Relaxed structures: HCdOF

In HCdOF, every Cd atom was replaced by Mg, Zn or Hg. Each began in the structure of HCdOF, and the atoms and the lattice relaxed within its symmetry.

HCdOF (Pmn21), relaxed in HSE06 (VASP):
{"group": "Pmn2_1", "cell": {"a": 3.481, "b": 5.547, "c": 4.86}, "sites": [["Cd", "2a", 0, 0.2325, 0.9989], ["F", "2a", 0, 0.6048, 0.232], ["H", "2a", 0, 0.77, 0.9243], ["O", "2a", 0, 0.8787, 0.7666]]}

HCdOF (Pmn21), relaxed in PBEsol (VASP):
{"group": "Pmn2_1", "cell": {"a": 3.462, "b": 5.519, "c": 4.791}, "sites": [["Cd", "2a", 0, 0.2304, 0.9977], ["F", "2a", 0, 0.607, 0.2244], ["H", "2a", 0, 0.7649, 0.9322], ["O", "2a", 0, 0.876, 0.7676]]}

HCdOF (Pmn21), relaxed in r2SCAN (VASP):
{"group": "Pmn2_1", "cell": {"a": 3.464, "b": 5.525, "c": 4.834}, "sites": [["Cd", "2a", 0, 0.2339, 0.9962], ["F", "2a", 0, 0.6025, 0.2314], ["H", "2a", 0, 0.769, 0.9269], ["O", "2a", 0, 0.8782, 0.7673]]}

HMgOF (Pmn21), relaxed in HSE06 (VASP):
{"group": "Pmn2_1", "cell": {"a": 3.061, "b": 5.024, "c": 4.555}, "sites": [["F", "2a", 0, 0.5863, 0.2557], ["H", "2a", 0, 0.7822, 0.9209], ["Mg", "2a", 0, 0.2385, 0.9952], ["O", "2a", 0, 0.8973, 0.75]]}

HMgOF (Pmn21), relaxed in PBEsol (VASP):
{"group": "Pmn2_1", "cell": {"a": 3.065, "b": 5.018, "c": 4.521}, "sites": [["F", "2a", 0, 0.5887, 0.2486], ["H", "2a", 0, 0.7783, 0.9277], ["Mg", "2a", 0, 0.2373, 0.9942], ["O", "2a", 0, 0.8947, 0.7513]]}

HZnOF (Pmn21), relaxed in HSE06 (VASP):
{"group": "Pmn2_1", "cell": {"a": 3.113, "b": 5.137, "c": 4.601}, "sites": [["F", "2a", 0, 0.5983, 0.2468], ["H", "2a", 0, 0.7642, 0.9198], ["O", "2a", 0, 0.8864, 0.7573], ["Zn", "2a", 0, 0.2229, 0.9979]]}

HZnOF (Pmn21), relaxed in PBEsol (VASP):
{"group": "Pmn2_1", "cell": {"a": 3.101, "b": 5.106, "c": 4.539}, "sites": [["F", "2a", 0, 0.5995, 0.2383], ["H", "2a", 0, 0.7593, 0.9276], ["O", "2a", 0, 0.8841, 0.7578], ["Zn", "2a", 0, 0.2204, 0.998]]}

HHgOF (Pmn21), unstable to distortion according to a learned potential, relaxed in PBEsol (VASP):
{"group": "Pmn2_1", "cell": {"a": 3.627, "b": 5.699, "c": 4.785}, "sites": [["F", "2a", 0, 0.6203, 0.2157], ["H", "2a", 0, 0.7623, 0.9338], ["Hg", "2a", 0, 0.228, 0.0065], ["O", "2a", 0, 0.8701, 0.7657]]}

HHgOF (Pmn21), held on the lattice of HCdOF, relaxed in HSE06 (VASP):
{"group": "Pmn2_1", "cell": {"a": 3.481, "b": 5.548, "c": 4.859}, "sites": [["F", "2a", 0, 0.6092, 0.2166], ["H", "2a", 0, 0.7578, 0.9328], ["Hg", "2a", 0, 0.2264, 0.9972], ["O", "2a", 0, 0.8689, 0.7752]]}

HHgOF (Pmn21), held on the lattice of HCdOF, relaxed in PBEsol (VASP):
{"group": "Pmn2_1", "cell": {"a": 3.462, "b": 5.519, "c": 4.791}, "sites": [["F", "2a", 0, 0.6073, 0.2119], ["H", "2a", 0, 0.7498, 0.9405], ["Hg", "2a", 0, 0.2231, 0.9933], ["O", "2a", 0, 0.8645, 0.7761]]}

HHgOF (Pmn21), held on the lattice of HCdOF, relaxed in r2SCAN (VASP):
{"group": "Pmn2_1", "cell": {"a": 3.464, "b": 5.525, "c": 4.834}, "sites": [["F", "2a", 0, 0.5995, 0.2171], ["H", "2a", 0, 0.7508, 0.9366], ["Hg", "2a", 0, 0.224, 0.9889], ["O", "2a", 0, 0.8647, 0.7793]]}
